Computed properties of TiFe3B4 (Pm)

TiFe3B4 was modelled from MnFe3B4 (Pm; itself made from FeB by substitution) by replacing Mn by Ti.

How was it computed?
We optimised the atoms and lattice with plane-wave PBE in VASP, keeping the symmetry. For comparison we relaxed it with the machine-learned potential MACE-MPA-0.

Computing times, on virtual CPUs of a shared server
Method | k-points | One run
PBE (VASP) | 9×13×7 | 1.8 min on 16 CPUs
MACE-MPA-0 | n/a | under 1 s on 1 CPU
One run is the wall time to compute the 8-atom cell from scratch, at fixed geometry with those k-points, plus any analysis of its bands, orbitals and charges, which differs between methods.

The density of states is a broadened average over interpolated bands, and can be 20% or more from the value at the Fermi level itself. The spins were started parallel, and another order may lie lower.

Where are the atoms?
The crystal is monoclinic (Pm). Its primitive cell in JSON:
{"lattice_angstrom": [[4.2257, 0.0, 0.0566], [0.0, 2.9677, 0.0], [0.076, 0.0, 5.549]], "species": ["B", "B", "B", "B", "Ti", "Fe", "Fe", "Fe"], "fractional": [[0.906, 0.5, 0.0459], [0.1144, 0.0, 0.9786], [0.3782, 0.0, 0.4565], [0.5997, 0.5, 0.5151], [0.6258, 0.0, 0.8247], [0.3771, 0.5, 0.1753], [0.8739, 0.0, 0.326], [0.1248, 0.5, 0.6779]]}

What does the calculation predict?
Property | PBE | MACE-MPA-0
Formation energy (eV/atom) | −0.471 | −0.493
Spin moment per atom (μB) | 0.62 | n/a
Volume per atom (Å³) | 8.70 | 8.44
Bulk modulus (GPa) | n/a | 221
Density of states at E_F (states/eV per atom) | 0.60 | n/a

It has no band gap in PBE, and the states at the Fermi level are mainly Fe d.

What is known of its stability?
At 0 K, MACE-MPA-0 finds no imaginary vibration in a supercell of 64 atoms.